Relaxed structures: MoPb2

Films of MoPb2 with (0001) faces were cut to different thicknesses. Each has the bulk's composition, and bare surfaces. The in-plane lattice was held at the bulk's, and all atoms relaxed.

The (0001) surface of MoPb2 (P6222), 5.0 Å film, relaxed in PBEsol:
6
Lattice="5.446 0 0 -2.723 4.7164 0 0 0 15.5212" pbc="T T F"
Pb 1.699 1.386 6.288
Pb 1.713 4.522 6.288
Mo -0.957 3.058 6.866
Mo -0.404 4.016 8.655
Pb -0.337 0.972 9.233
Pb 2.372 2.552 9.233

The (0001) surface of MoPb2 (P6222), 7.6 Å film, relaxed in PBEsol:
9
Lattice="5.446 0 0 -2.723 4.7164 0 0 0 18.0423" pbc="T T F"
Pb 0.908 0.574 6.175
Pb 0.917 3.691 6.184
Mo 3.47 1.815 7.058
Mo 2.723 0.644 9.021
Pb 0 2.223 9.021
Pb 2.723 3.839 9.021
Mo 1.976 1.815 10.984
Pb 4.538 0.574 11.867
Pb -0.917 3.691 11.858

The (0001) surface of MoPb2 (P6222), 10.1 Å film, relaxed in PBEsol:
12
Lattice="5.446 0 0 -2.723 4.7164 0 0 0 20.5635" pbc="T T F"
Pb 1.172 0.295 6.052
Pb 1.201 3.439 6.112
Mo 3.678 1.533 7.024
Mo 3.086 0.361 8.86
Pb 0.464 1.929 8.866
Pb 3.06 3.528 9.008
Pb 4.586 0.886 11.555
Mo 1.855 2.492 11.703
Pb -0.821 4.154 11.697
Mo 3.166 2.418 13.539
Pb 0.842 0.868 14.512
Pb 0.856 4.037 14.452
